Relaxed structures: TiS

In TiS, every Ti atom was replaced by Fe, Ni or Hf. Each began in the structure of TiS, and the atoms and the lattice relaxed within its symmetry.

TiS (P63/mmc), relaxed in AM05 (VASP):
{"group": "P6_3/mmc", "cell": {"a": 3.199, "c": 6.417}, "sites": [["S", "2c", "1/3", "2/3", 0.25], ["Ti", "2a", 0, 0, 0]]}

TiS (P63/mmc), relaxed in SCAN+rVV10 (VASP):
{"group": "P6_3/mmc", "cell": {"a": 3.246, "c": 6.435}, "sites": [["S", "2c", "1/3", "2/3", 0.25], ["Ti", "2a", 0, 0, 0]]}

FeS (P63/mmc), unstable to distortion according to a learned potential, relaxed in AM05 (VASP):
{"group": "P6_3/mmc", "cell": {"a": 3.28, "c": 5.005}, "sites": [["Fe", "2a", 0, 0, 0], ["S", "2c", "1/3", "2/3", 0.25]]}

FeS (P63/mmc), unstable to distortion according to a learned potential, relaxed in SCAN+rVV10 (VASP):
{"group": "P6_3/mmc", "cell": {"a": 3.356, "c": 5.09}, "sites": [["Fe", "2a", 0, 0, 0], ["S", "2c", "1/3", "2/3", 0.25]]}

FeS (P63/mmc), unstable to distortion according to a learned potential, relaxed in HSEsol (our DFT code):
{"group": "P6_3/mmc", "cell": {"a": 3.343, "c": 5.191}, "sites": [["Fe", "2a", 0, 0, 0], ["S", "2c", "1/3", "2/3", 0.25]]}

NiS (P63/mmc), relaxed in AM05 (VASP):
{"group": "P6_3/mmc", "cell": {"a": 3.401, "c": 5.068}, "sites": [["Ni", "2a", 0, 0, 0], ["S", "2c", "1/3", "2/3", 0.25]]}

NiS (P63/mmc), relaxed in SCAN+rVV10 (VASP):
{"group": "P6_3/mmc", "cell": {"a": 3.4, "c": 5.174}, "sites": [["Ni", "2a", 0, 0, 0], ["S", "2c", "1/3", "2/3", 0.25]]}

NiS (P63/mmc), relaxed in HSEsol (our DFT code):
{"group": "P6_3/mmc", "cell": {"a": 3.362, "c": 5.143}, "sites": [["Ni", "2a", 0, 0, 0], ["S", "2c", "1/3", "2/3", 0.25]]}

NiS (P63/mmc), relaxed in HSE06 (our DFT code):
{"group": "P6_3/mmc", "cell": {"a": 3.389, "c": 5.232}, "sites": [["Ni", "2a", 0, 0, 0], ["S", "2c", "1/3", "2/3", 0.25]]}

HfS (P63/mmc), relaxed in PBEsol (our DFT code):
{"group": "P6_3/mmc", "cell": {"a": 3.298, "c": 6.998}, "sites": [["Hf", "2a", 0, 0, 0], ["S", "2c", "1/3", "2/3", 0.25]]}

HfS (P63/mmc), relaxed in AM05 (VASP):
{"group": "P6_3/mmc", "cell": {"a": 3.286, "c": 6.992}, "sites": [["Hf", "2a", 0, 0, 0], ["S", "2c", "1/3", "2/3", 0.25]]}

HfS (P63/mmc), relaxed in SCAN+rVV10 (VASP):
{"group": "P6_3/mmc", "cell": {"a": 3.3, "c": 7.024}, "sites": [["Hf", "2a", 0, 0, 0], ["S", "2c", "1/3", "2/3", 0.25]]}

HfS (P63/mmc), relaxed in r2SCAN (VASP):
{"group": "P6_3/mmc", "cell": {"a": 3.325, "c": 7.04}, "sites": [["Hf", "2a", 0, 0, 0], ["S", "2c", "1/3", "2/3", 0.25]]}

HfS (P63/mmc), relaxed in HSEsol (our DFT code):
{"group": "P6_3/mmc", "cell": {"a": 3.294, "c": 7.002}, "sites": [["Hf", "2a", 0, 0, 0], ["S", "2c", "1/3", "2/3", 0.25]]}

HfS (P63/mmc), held on the lattice of TiS, relaxed in PBEsol (our DFT code):
{"group": "P6_3/mmc", "cell": {"a": 3.207, "c": 6.407}, "sites": [["Hf", "2a", 0, 0, 0], ["S", "2c", "1/3", "2/3", 0.25]]}

HfS (P63/mmc), held on the lattice of TiS, relaxed in AM05 (VASP):
{"group": "P6_3/mmc", "cell": {"a": 3.199, "c": 6.417}, "sites": [["Hf", "2a", 0, 0, 0], ["S", "2c", "1/3", "2/3", 0.25]]}

HfS (P63/mmc), held on the lattice of TiS, relaxed in SCAN+rVV10 (VASP):
{"group": "P6_3/mmc", "cell": {"a": 3.246, "c": 6.435}, "sites": [["Hf", "2a", 0, 0, 0], ["S", "2c", "1/3", "2/3", 0.25]]}

HfS (P63/mmc), held on the lattice of TiS, relaxed in HSEsol (our DFT code):
{"group": "P6_3/mmc", "cell": {"a": 3.183, "c": 6.405}, "sites": [["Hf", "2a", 0, 0, 0], ["S", "2c", "1/3", "2/3", 0.25]]}
